Relaxed structures: BiSbSeTe2

One point defect at a time was put into BiSbSeTe2: Se vacancy (3-fold site); Bi vacancy (next to 1 Se and 5 Te); Te interstitial. The perfect cell has 30 atoms. Its lattice was held, and the atoms relaxed.

BiSbSeTe2 (P1), relaxed in PBE+D3(BJ) (VASP):
30
Lattice="0.8436 4.2423 -7.2745 -10.0041 -2.1212 0.0425 -0.8436 8.4847 7.2745" pbc="T T T"
Bi -7.417 4.243 -5.734
Sb -1.331 4.241 -5.051
Te -5.68 2.126 -4.416
Se 0.281 2.12 -3.644
Se 0.281 6.362 -3.644
Te -3.412 4.239 -2.849
Te -3.412 8.481 -2.849
Bi -7.836 2.122 -2.242
Bi -7.836 6.365 -2.242
Sb -1.859 2.122 -1.426
Sb -1.859 6.365 -1.426
Sb -1.859 10.607 -1.426
Te -6.252 0.001 -0.736
Te -6.252 4.243 -0.736
Te -6.252 8.486 -0.736
Te -0.061 4.242 -0.029
Te -0.061 8.484 -0.029
Se -3.497 2.12 0.836
Se -3.497 6.362 0.836
Se -3.497 10.604 0.836
Bi -8.261 4.243 1.541
Bi -8.261 8.486 1.541
Sb -2.174 4.241 2.223
Sb -2.174 8.483 2.223
Te -6.523 2.126 2.859
Te -6.523 6.368 2.859
Se -0.563 6.362 3.63
Te -4.255 8.481 4.425
Bi -8.679 6.365 5.033
Te -0.905 8.484 7.245

BiSbSeTe2 (P1), relaxed in LDA (CP2K):
30
Lattice="0.8402 4.2318 -7.2555 -9.9289 -2.1159 0.0465 -0.8402 8.4636 7.2555" pbc="T T T"
Bi -7.361 4.233 -5.719
Sb -1.307 4.23 -5.036
Te -5.649 2.121 -4.405
Se 0.286 2.114 -3.637
Se 0.286 6.346 -3.637
Te -3.379 4.227 -2.839
Te -3.379 8.459 -2.839
Bi -7.779 2.118 -2.233
Bi -7.779 6.35 -2.233
Sb -1.843 2.117 -1.413
Sb -1.843 6.349 -1.413
Sb -1.843 10.58 -1.413
Te -6.217 0.002 -0.738
Te -6.217 4.234 -0.738
Te -6.217 8.466 -0.738
Te -0.057 4.231 -0.027
Te -0.057 8.463 -0.027
Se -3.47 2.113 0.839
Se -3.47 6.345 0.839
Se -3.47 10.577 0.839
Bi -8.201 4.233 1.537
Bi -8.201 8.465 1.537
Sb -2.148 4.23 2.219
Sb -2.148 8.462 2.219
Te -6.489 2.121 2.85
Te -6.489 6.353 2.85
Se -0.554 6.346 3.619
Te -4.219 8.459 4.417
Bi -8.619 6.35 5.022
Te -0.897 8.463 7.228

A neutral Se vacancy (3-fold site) in BiSbSeTe2 (P1), 30-atom cell, relaxed in PBE+D3(BJ) (VASP):
29
Lattice="0.8436 4.2423 -7.2745 -10.0041 -2.1212 0.0425 -0.8436 8.4847 7.2745" pbc="T T T"
Bi -7.382 4.275 -5.733
Sb -1.397 4.166 -5.28
Te -5.672 2.125 -4.427
Se 0.277 2.117 -3.684
Se 0.313 6.379 -3.628
Te -3.396 4.273 -2.94
Te -3.38 8.551 -2.781
Bi -7.861 2.093 -2.262
Bi -7.808 6.275 -2.221
Sb -1.832 2.177 -1.534
Sb -1.849 6.388 -1.464
Sb -2.126 10.761 -0.956
Te -6.221 0.019 -0.737
Te -6.248 4.205 -0.737
Te -6.238 8.5 -0.734
Te -0.093 8.537 -0.068
Te -0.066 4.238 -0.029
Se -3.474 2.126 0.798
Se -3.471 6.305 0.858
Bi -8.315 4.275 1.522
Bi -8.254 8.507 1.514
Sb -2.179 4.173 2.249
Sb -2.071 8.229 2.326
Te -6.53 2.17 2.845
Te -6.521 6.373 2.829
Se -0.59 6.412 3.624
Te -4.211 8.432 4.476
Bi -8.615 6.388 5.016
Te -0.908 8.501 7.199

A neutral Se vacancy (3-fold site) in BiSbSeTe2 (P1), 30-atom cell, relaxed in LDA (CP2K):
29
Lattice="0.8402 4.2318 -7.2555 -9.9289 -2.1159 0.0465 -0.8402 8.4636 7.2555" pbc="T T T"
Bi -7.325 4.222 -5.761
Sb -1.265 4.343 -5.053
Te -5.641 2.107 -4.433
Se 0.232 6.26 -3.68
Se 0.299 2.121 -3.65
Te -3.375 4.26 -2.879
Te -3.369 8.502 -2.798
Bi -7.763 2.087 -2.231
Bi -7.691 6.32 -2.212
Sb -1.82 2.123 -1.477
Sb -1.856 6.355 -1.413
Sb -2.103 10.597 -1.104
Te -6.165 -0.003 -0.748
Te -6.213 4.207 -0.726
Te -6.224 8.476 -0.741
Te -0.063 8.494 -0.099
Te -0.059 4.227 -0.041
Se -3.444 2.155 0.834
Se -3.455 6.323 0.872
Bi -8.281 4.26 1.546
Bi -8.224 8.472 1.521
Sb -2.16 4.226 2.223
Sb -2.037 8.287 2.273
Te -6.487 2.154 2.808
Te -6.512 6.361 2.83
Se -0.564 6.408 3.606
Te -4.164 8.394 4.426
Bi -8.607 6.381 5.013
Te -0.913 8.457 7.192

A neutral Bi vacancy (next to 1 Se and 5 Te) in BiSbSeTe2 (P1), 30-atom cell, relaxed in PBE+D3(BJ) (VASP):
29
Lattice="0.8436 4.2423 -7.2745 -10.0041 -2.1212 0.0425 -0.8436 8.4847 7.2745" pbc="T T T"
Sb -1.261 4.172 -5
Te -5.886 2.432 -4.631
Se 0.301 2.169 -3.667
Se 0.207 6.277 -3.556
Te -3.417 8.406 -2.856
Te -3.403 4.231 -2.837
Bi -7.802 2.162 -2.361
Bi -7.74 6.318 -2.344
Sb -1.701 6.233 -1.468
Sb -1.933 10.681 -1.36
Sb -1.928 2.166 -1.307
Te -5.99 0.025 -0.826
Te -6.224 4.242 -0.762
Te -6.244 8.456 -0.769
Te -0.075 0.052 -0.014
Te -0.126 8.522 0.023
Te -10.002 1.97 0.069
Se -3.511 10.523 0.841
Se -3.528 2.203 0.889
Se -3.504 6.341 0.909
Bi -8.231 4.172 1.531
Bi -8.222 8.595 1.553
Sb -2.137 8.385 2.116
Sb -2.199 4.273 2.238
Te -6.542 2.039 2.788
Te -6.546 6.351 2.839
Se -0.484 6.399 3.635
Te -4.618 8.567 4.68
Bi -8.629 6.361 5.024

A neutral Bi vacancy (next to 1 Se and 5 Te) in BiSbSeTe2 (P1), 30-atom cell, relaxed in LDA (CP2K):
29
Lattice="0.8402 4.2318 -7.2555 -9.9289 -2.1159 0.0465 -0.8402 8.4636 7.2555" pbc="T T T"
Sb -1.24 4.17 -4.983
Te -5.816 2.367 -4.587
Se 0.316 2.171 -3.662
Se 0.19 6.26 -3.532
Te -3.402 8.39 -2.863
Te -3.37 4.214 -2.827
Bi -7.743 2.148 -2.342
Bi -7.67 6.31 -2.323
Sb -1.697 6.224 -1.458
Sb -1.92 10.657 -1.35
Sb -1.912 2.158 -1.305
Te -5.962 0.018 -0.824
Te -6.184 4.229 -0.763
Te -6.208 8.442 -0.763
Te -0.084 0.031 -0.03
Te -0.01 4.105 0.017
Te -0.12 8.493 0.017
Se -3.484 10.498 0.839
Se -3.501 2.196 0.884
Se -3.483 6.334 0.921
Bi -8.171 4.173 1.533
Bi -8.177 8.565 1.551
Sb -2.118 8.367 2.11
Sb -2.18 4.265 2.233
Te -6.482 2.069 2.801
Te -6.506 6.343 2.827
Se -0.471 6.378 3.61
Te -4.567 8.541 4.653
Bi -8.56 6.344 5.008

A neutral Te interstitial in BiSbSeTe2 (P1), 30-atom cell, relaxed in PBE+D3(BJ) (VASP):
31
Lattice="0.8436 4.2423 -7.2745 -10.0041 -2.1212 0.0425 -0.8436 8.4847 7.2745" pbc="T T T"
Bi -7.439 4.147 -5.717
Sb -1.21 3.984 -4.856
Te -5.706 2.049 -4.359
Se 0.185 6.319 -3.666
Te -3.365 4.091 -2.797
Te -3.394 8.432 -2.728
Bi -8.028 2.04 -2.312
Bi -7.97 6.36 -2.318
Sb -1.763 1.865 -1.538
Sb -1.825 6.277 -1.383
Sb -1.854 10.53 -1.347
Te -6.495 4.211 -0.91
Te -6.449 -0.084 -0.827
Te -6.227 8.318 -0.724
Te -0.147 4.099 0.019
Te -0.06 8.424 -0.026
Te -0.023 12.588 0.038
Te -3.758 1.16 0.525
Se -4.135 3.649 0.9
Se -3.448 6.475 0.897
Se -3.503 10.526 0.902
Bi -8.305 4.124 1.503
Bi -8.171 8.357 1.569
Sb -2.146 8.452 2.246
Sb -2.127 4.403 2.43
Te -6.575 2.047 2.885
Te -6.514 6.195 2.866
Se -0.579 6.45 3.696
Se -0.446 10.397 3.669
Te -4.256 8.338 4.333
Bi -8.677 6.176 5.045

A neutral Te interstitial in BiSbSeTe2 (P1), 30-atom cell, relaxed in LDA (CP2K):
31
Lattice="0.8402 4.2318 -7.2555 -9.9289 -2.1159 0.0465 -0.8402 8.4636 7.2555" pbc="T T T"
Bi -7.383 4.137 -5.698
Sb -1.207 3.976 -4.86
Te -5.674 2.042 -4.349
Se 0.198 6.291 -3.649
Te -3.335 4.081 -2.784
Te -3.354 8.414 -2.716
Bi -7.961 2.025 -2.293
Bi -7.909 6.327 -2.304
Sb -1.739 1.867 -1.538
Sb -1.8 6.26 -1.377
Sb -1.83 10.5 -1.337
Te -6.453 4.19 -0.899
Te -6.408 -0.099 -0.817
Te -6.202 8.306 -0.734
Te -0.139 4.09 0.021
Te -0.056 8.403 -0.025
Te -0.02 12.562 0.038
Te -3.733 1.187 0.509
Se -4.12 3.666 0.925
Se -3.41 6.44 0.9
Se -3.468 10.492 0.907
Bi -8.252 4.118 1.501
Bi -8.113 8.339 1.561
Sb -2.118 8.422 2.243
Sb -2.096 4.381 2.427
Te -6.544 2.051 2.874
Te -6.486 6.188 2.862
Se -0.449 10.384 3.645
Se -0.565 6.419 3.686
Te -4.213 8.319 4.323
Bi -8.634 6.168 5.032
